W6Ni6C (Fd-3m)

The starting structure is Materials Project mp-1194082.

Method
VASP relaxed the atoms and the lattice in PBE, with PBE PAW potentials (C, Ni_pv, W_sv), a 520 eV cutoff, Gaussian smearing of 0.1 eV and 4×4×4 k-points along the computed cell's own vectors. The spins are collinear and spin–orbit coupling is left out, so no moment has an orbital part. An atom's moment is the part within a sphere round it, so the atoms' moments needn't add up to the cell's.

Computing times, on virtual CPUs of a shared Intel Xeon server
Method | k-points | Work | Runs | Total CPU time
PBE (VASP) | 4×4×4 | 1 cell of 26 atoms, relaxed | 4 | 3.7 h
A total includes any relaxation, mostly from another method's geometry, and further runs for band edges, spin states, other properties or references, whose cells and meshes can differ.

The PBE formation energy is against the pure elements, each relaxed by the same method, and has no fitted corrections. In a test on known compounds, such values lay typically 0.05 eV per atom from measured enthalpies, and over 0.18 in one case of ten. It doesn't show whether the crystal is stable against other compounds.

Results
Net spin moment of the 26-atom cell: PBE gives 0.00 μB
Formation energy: PBE gives −0.089 eV/atom
Volume: PBE gives 12.50 Å³ per atom

In PBE the state given has no atom with a moment of 0.1 μB or more, and no gap or one of under 0.1 eV. Its spins started with sizes of 1.5 μB on Ni. The crystal was first relaxed from a start with parallel spins, and two other patterns of signs were then tried at that geometry. Both ended with much the same moments as the first. An order that wasn't tried may lie lower. The relaxation kept the symmetry of the atoms and their starting spins. Any distortions of under 0.02 Å were then averaged out.

Structure
The crystal is cubic (Fd-3m). Its 26-atom cell in JSON:
{"lattice_angstrom": [[0.0, 5.4572, 5.4572], [5.4572, 0.0, 5.4572], [5.4572, 5.4572, 0.0]], "species": ["C", "C", "Ni", "Ni", "Ni", "Ni", "Ni", "Ni", "Ni", "Ni", "Ni", "Ni", "Ni", "Ni", "W", "W", "W", "W", "W", "W", "W", "W", "W", "W", "W", "W"], "fractional": [[0.25, 0.25, 0.25], [0.0, 0.0, 0.0], [0.4163, 0.4163, 0.7512], [0.4163, 0.7512, 0.4163], [0.7512, 0.4163, 0.4163], [0.4163, 0.4163, 0.4163], [0.8337, 0.8337, 0.4988], [0.8337, 0.4988, 0.8337], [0.4988, 0.8337, 0.8337], [0.8337, 0.8337, 0.8337], [0.625, 0.625, 0.125], [0.625, 0.125, 0.625], [0.125, 0.625, 0.625], [0.625, 0.625, 0.625], [0.0507, 0.0507, 0.4493], [0.4493, 0.0507, 0.4493], [0.0507, 0.4493, 0.4493], [0.4493, 0.4493, 0.0507], [0.0507, 0.4493, 0.0507], [0.4493, 0.0507, 0.0507], [0.1993, 0.1993, 0.8007], [0.8007, 0.1993, 0.8007], [0.1993, 0.8007, 0.8007], [0.8007, 0.8007, 0.1993], [0.1993, 0.8007, 0.1993], [0.8007, 0.1993, 0.1993]]}

Spin moments in μB, in the same order of atoms:
PBE: 0.00 0.00 0.00 0.00 0.00 0.00 0.00 0.00 0.00 0.00 0.00 0.00 0.00 0.00 0.00 0.00 0.00 0.00 0.00 0.00 0.00 0.00 0.00 0.00 0.00 0.00

Experiment
The measured lattice constant a is 10.896 Å at 295 K (Waki et al., 2013), while PBE gives 10.914 Å.